Relaxed structures: GeSb2Se2Te2

A uniaxial stress strained GeSb2Se2Te2 along [11-20]. Positive strain is tensile. Indices refer to the conventional cell of the ordered crystal (R3m). The atoms and the rest of the lattice relaxed, so that the only stress is the imposed one.

GeSb2Se2Te2 (R3m), -1% uniaxial strain along [11-20], relaxed in rev-vdW-DF2 (VASP):
{"group": "Cm", "cell": {"a": 7.225, "b": 4.118, "c": 13.574, "beta": 99.88}, "sites": [["Ge", "2a", 0.0715, 0.5, 0.7142], ["Sb", "2a", 0.4311, 0, 0.2918], ["Sb", "2a", 0.4937, 0.5, 0.9831], ["Se", "2a", 0.135, 0, 0.4049], ["Se", "2a", 0.2889, 0, 0.8673], ["Te", "2a", 0.2116, 0.5, 0.1349], ["Te", "2a", 0.3682, 0.5, 0.6038]]}

GeSb2Se2Te2 (R3m), +1% uniaxial strain along [11-20], relaxed in rev-vdW-DF2 (VASP):
{"group": "Cm", "cell": {"a": 7.185, "b": 4.201, "c": 13.493, "beta": 100.58}, "sites": [["Ge", "2a", 0.0712, 0.5, 0.7138], ["Sb", "2a", 0.4304, 0, 0.2923], ["Sb", "2a", 0.4948, 0.5, 0.9829], ["Se", "2a", 0.1352, 0, 0.4052], ["Se", "2a", 0.2892, 0, 0.8674], ["Te", "2a", 0.2117, 0.5, 0.1349], ["Te", "2a", 0.3674, 0.5, 0.6033]]}

GeSb2Se2Te2 (R3m), +2% uniaxial strain along [11-20], relaxed in rev-vdW-DF2 (VASP):
{"group": "Cm", "cell": {"a": 7.165, "b": 4.243, "c": 13.453, "beta": 100.92}, "sites": [["Ge", "2a", 0.4292, 0, 0.2865], ["Sb", "2a", 0.0045, 0, 0.0171], ["Sb", "2a", 0.0698, 0.5, 0.7074], ["Se", "2a", 0.2104, 0.5, 0.1325], ["Se", "2a", 0.3649, 0.5, 0.5946], ["Te", "2a", 0.1331, 0, 0.3969], ["Te", "2a", 0.2882, 0, 0.865]]}

GeSb2Se2Te2 (R3m), +2% uniaxial strain along [11-20], other dimensions held, relaxed in rev-vdW-DF2 (VASP):
{"group": "Cm", "cell": {"a": 7.205, "b": 4.243, "c": 13.532, "beta": 100.22}, "sites": [["Ge", "2a", 0.4275, 0, 0.2861], ["Sb", "2a", 0.004, 0, 0.0166], ["Sb", "2a", 0.0731, 0.5, 0.7087], ["Se", "2a", 0.2074, 0.5, 0.1308], ["Se", "2a", 0.3695, 0.5, 0.5969], ["Te", "2a", 0.1295, 0, 0.3956], ["Te", "2a", 0.289, 0, 0.8653]]}
